Computed properties of ZnCuMo2O8 (P-1)

This crystal was built from HgMoO4 (C2/c) by replacing Hg by Cu, then replacing 50% of the Cu by Zn in an ordered pattern. Relaxed with PBEsol (Quantum ESPRESSO) in place of PBEsol (VASP), this cell has proportions that differ by 2%, so its geometry is uncertain.

Structure relaxed by PBEsol in the program VASP. Also run on that structure: the hybrid HSE06 (VASP) and r2SCAN (VASP). Relaxed separately: the machine-learned potential MACE-MPA-0.

Computing times, on virtual CPUs of a shared Intel Xeon server
Method | k-points | One run
PBEsol (VASP) | 6×6×8 | not given
r2SCAN (VASP) | 6×6×8 | not given
MS0 (VASP) | 6×6×8 | not given
HSE06 (VASP) | 4×4×4 | not given
MACE-MPA-0 | n/a | under 1 s on 1 CPU
PBEsol+DMFT (w2dynamics) | 8×6×6 | 16 min on 8 CPUs
One run is the wall time to compute the 12-atom cell from scratch, at fixed geometry with those k-points, plus any analysis of its bands, orbitals and charges, which differs between methods. DMFT's k-points and times are for primitive cells, which can have fewer atoms, and one run covers its bands and all the iterations of its loop.

Optical values are for the mean permittivity over polarisations, from direct transitions, broadened by 0.1 eV or more, and lack excitons, local fields and phonons. They have a k-mesh of their own (8×8×12), which can leave them a few per cent off. For HSE06 they come from the transitions of PBEsol, all moved by the difference between the direct gaps, which can jump by a few tenths of an eV where that gap changes its k-point or its bands. The onset of absorption is not the band gap. In tests on known crystals, it was typically 23% too low in PBEsol and 8% too low in r2SCAN, but 9% too high with the hybrid HSE06. Where d or f shells are partly filled, semilocal DFT can put their empty levels several eV too low, or make an insulator a metal, and the spectrum is then far off. In tests on transparent crystals, the index at 589 nm was typically 11% too high in PBEsol and 6% too high in r2SCAN, and 3 or 4% off with the hybrid HSE06. In tests on known crystals, the index and extinction at 193 nm were typically 0.1 off, and at times 0.6. A method whose gap is too narrow can find absorption in a crystal that is really transparent at that wavelength. The spins were started parallel, and another order may lie lower. A review of the runs doubts the onset of strong absorption (10 per μm), reflectance at 589 nm, refractive index at 589 nm and extinction coefficient at 193 nm from HSE06 (VASP), as the result may have an error that comes from the set-up or the analysis.

Triclinic, P-1 (No. 2), with a = 4.726 Å, b = 6.007 Å, c = 6.096 Å, α = 60.5°, β = 68.6°, γ = 89.1°
O 2i (0.161, 0.206, 0.790), 2i (0.666, 0.014, 0.785), 2i (0.313, 0.521, 0.233), 2i (0.805, 0.225, 0.258)
Mo 2i (0.747, 0.185, 0.006)
Zn 1h (1/2, 1/2, 1/2)
Cu 1b (0, 0, 1/2)

Zn has 4 O at 1.94 to 2.07 Å; Cu has 4 O at 1.91 to 1.96 Å; Mo has 6 O at 1.75 to 2.18 Å.

Property | PBEsol | HSE06 | MACE-MPA-0 | r2SCAN
Band gap (eV) | 0.02 | 2.89 | n/a | 0.87
Formation energy (eV/atom) | −1.674 | n/a | n/a | n/a
Spin moment per atom (μB) | 0.08 | 0.08 | n/a | 0.08
Volume per atom (Å³) | 11.45 | n/a | 12.42 | n/a
Onset of strong absorption (10 per μm), in eV | 2.30 | 4.07 | n/a | 2.88
Reflectance at 589 nm (%) | 26.3 | 16.9 | n/a | 23.1
Refractive index at 589 nm | 3.05 | 2.40 | n/a | 2.84
Extinction coefficient at 193 nm | 1.26 | 1.53 | n/a | 0.95

The PBEsol gap is so narrow that the bands may be crossed or inverted. In Quantum ESPRESSO, PBEsol converged to another spin state. Dynamical mean-field theory (PBEsol+DMFT in w2dynamics; U = 9.4 eV and J = 0.98 eV on Cu d; a static U of 8 eV on O p) describes the paramagnet at 600 K. Such results depend on U and J, and a gap is typically 0.6 eV off. The paramagnet is an insulator, whose states are 28% Cu d just below the gap and 30% just above. It has a gap of about 2.0 eV and unscreened d moments of up to 0.8 μB.

At 0 K, MACE-MPA-0 finds no imaginary vibration in a supercell of 24 atoms.